Computed properties of In2Ga2AlSb5 (Cm)

The starting structure is that of GaSb (F-43m), with 2/5 of the Ga replaced by In and 1/5 of the Ga replaced by Al in one ordered arrangement.

Method
We optimised the atoms and lattice with plane-wave PBE in VASP, keeping the symmetry. For comparison we relaxed it with the machine-learned potential MACE-MPA-0.

Computing times, on virtual CPUs of a shared server
Method | k-points | One run
PBE (VASP) | 6×6×6 | 3.6 min on 4 CPUs
TPSS (VASP) | 6×6×6 | 6.3 min on 4 CPUs
B3LYP (VASP) | 3×3×3 | 8.1 min on 8 CPUs
MACE-MPA-0 | n/a | under 1 s on 1 CPU
One run is the wall time to compute the 10-atom cell from scratch, at fixed geometry with those k-points, plus any analysis of its bands, orbitals and charges, which differs between methods.

Structure
data_In2Ga2AlSb5
_symmetry_space_group_name_H-M 'Cm'
_symmetry_Int_Tables_number 8
_cell_length_a 14.972
_cell_length_b 4.515
_cell_length_c 11.051
_cell_angle_alpha 90
_cell_angle_beta 119.51
_cell_angle_gamma 90
loop_
_atom_site_label
_atom_site_fract_x
_atom_site_fract_y
_atom_site_fract_z
Al1 0.6001 0 0.4049
Ga1 0.1993 0 0.8
Ga2 0.8007 0 0.1949
In1 0.0021 0 0.0078
In2 0.397 0 0.5917
Sb1 0.6117 0 0.1688
Sb2 0.1922 0 0.5508
Sb3 0.7922 0 0.9451
Sb4 0.3993 0 0.334
Sb5 0.0054 0 0.7521

Al has 4 Sb at 2.70 to 2.72 Å; In has 4 Sb at 2.84 to 2.87 Å; Ga has 4 Sb at 2.68 to 2.72 Å.

Properties
Method | Formation energy (eV/atom) | Volume per atom (Å³) | Bulk modulus (GPa)
PBE | −0.137 | 32.51 | n/a
MACE-MPA-0 | −0.141 | 32.16 | 46

It has no band gap in PBE.

Stability
At 0 K, MACE-MPA-0 finds no imaginary vibration in a supercell of 80 atoms.